Relaxed structures: GeSi3C3Sn

One point defect at a time was put into GeSi3C3Sn: Si vacancy (next to 4 C); Sn-on-Ge antisite. The perfect cell has 32 atoms. Its lattice was held, and the atoms relaxed.

GeSi3C3Sn (P3m1), relaxed in r2SCAN (VASP):
{"group": "P3m1", "cell": {"a": 3.382, "c": 11.38}, "sites": [["C", "1a", 0, 0, 0.9785], ["C", "1b", "1/3", "2/3", 0.7658], ["C", "1c", "2/3", "1/3", 0.2459], ["Ge", "1a", 0, 0, 0.5001], ["Si", "1a", 0, 0, 0.2927], ["Si", "1a", 0, 0, 0.8157], ["Si", "1b", "1/3", "2/3", 0.599], ["Sn", "1c", "2/3", "1/3", 0.0503]]}

A neutral Si vacancy (next to 4 C) in GeSi3C3Sn (P3m1), 32-atom cell, relaxed in r2SCAN (VASP):
{"group": "P3m1", "cell": {"a": 6.763, "c": 11.38}, "sites": [["C", "1a", 0, 0, 0.0183], ["C", "1b", "1/3", "2/3", 0.7544], ["C", "1c", "2/3", "1/3", 0.2323], ["C", "3d", 0.1924, 0.3849, 0.2378], ["C", "3d", 0.336, 0.168, 0.7542], ["C", "3d", 0.5003, 0.0007, 0.0196], ["Ge", "1a", 0, 0, 0.4975], ["Ge", "3d", 0.5005, 0.001, 0.5026], ["Si", "1a", 0, 0, 0.7126], ["Si", "1c", "2/3", "1/3", 0.3959], ["Si", "3d", 0.0068, 0.5034, 0.1816], ["Si", "3d", 0.1693, 0.3386, 0.3926], ["Si", "3d", 0.5017, 0.0033, 0.7106], ["Sn", "1b", "1/3", "2/3", 0.9511], ["Sn", "3d", 0.327, 0.1635, 0.9548]]}

A neutral Si vacancy (next to 4 C) in GeSi3C3Sn (P3m1), 32-atom cell, relaxed in LDA (VASP):
{"group": "P3m1", "cell": {"a": 6.693, "c": 11.343}, "sites": [["C", "1a", 0, 0, 0.0174], ["C", "1b", "1/3", "2/3", 0.7552], ["C", "1c", "2/3", "1/3", 0.2314], ["C", "3d", 0.1902, 0.3803, 0.236], ["C", "3d", 0.3363, 0.1682, 0.7549], ["C", "3d", 0.5004, 0.0008, 0.0191], ["Ge", "1a", 0, 0, 0.5016], ["Ge", "3d", 0.0022, 0.5011, 0.5036], ["Si", "1a", 0, 0, 0.7161], ["Si", "1c", "2/3", "1/3", 0.3949], ["Si", "3d", 0.0059, 0.5029, 0.1816], ["Si", "3d", 0.1671, 0.3343, 0.3905], ["Si", "3d", 0.5016, 0.0032, 0.7119], ["Sn", "1b", "1/3", "2/3", 0.9511], ["Sn", "3d", 0.3275, 0.1637, 0.9544]]}

A neutral Sn-on-Ge antisite in GeSi3C3Sn (P3m1), 32-atom cell, relaxed in r2SCAN (VASP):
{"group": "P3m1", "cell": {"a": 6.763, "c": 11.38}, "sites": [["C", "1a", 0, 0, 0.0242], ["C", "1b", "1/3", "2/3", 0.7567], ["C", "1c", "2/3", "1/3", 0.2313], ["C", "3d", 0.1677, 0.3353, 0.2288], ["C", "3d", 0.3333, 0.1666, 0.7596], ["C", "3d", 0.5004, 0.0008, 0.0196], ["Ge", "3d", 0.5081, 0.0161, 0.5097], ["Si", "1a", 0, 0, 0.1871], ["Si", "1a", 0, 0, 0.7113], ["Si", "1c", "2/3", "1/3", 0.3965], ["Si", "3d", 0.0016, 0.5008, 0.1806], ["Si", "3d", 0.2049, 0.4097, 0.3888], ["Si", "3d", 0.5013, 0.0025, 0.715], ["Sn", "1a", 0, 0, 0.4869], ["Sn", "1b", "1/3", "2/3", 0.951], ["Sn", "3d", 0.3311, 0.1656, 0.9522]]}

A neutral Sn-on-Ge antisite in GeSi3C3Sn (P3m1), 32-atom cell, relaxed in LDA (VASP):
{"group": "P3m1", "cell": {"a": 6.693, "c": 11.343}, "sites": [["C", "1a", 0, 0, 0.0238], ["C", "1b", "1/3", "2/3", 0.7572], ["C", "1c", "2/3", "1/3", 0.2299], ["C", "3d", 0.1673, 0.3346, 0.2279], ["C", "3d", 0.333, 0.1665, 0.7601], ["C", "3d", 0.5004, 0.0007, 0.0192], ["Ge", "3d", 0.5086, 0.0171, 0.511], ["Si", "1a", 0, 0, 0.1868], ["Si", "1a", 0, 0, 0.7122], ["Si", "1c", "2/3", "1/3", 0.3949], ["Si", "3d", 0.0011, 0.5005, 0.1805], ["Si", "3d", 0.205, 0.41, 0.3879], ["Si", "3d", 0.5012, 0.0024, 0.7163], ["Sn", "1a", 0, 0, 0.4879], ["Sn", "1b", "1/3", "2/3", 0.9506], ["Sn", "3d", 0.331, 0.1655, 0.9519]]}
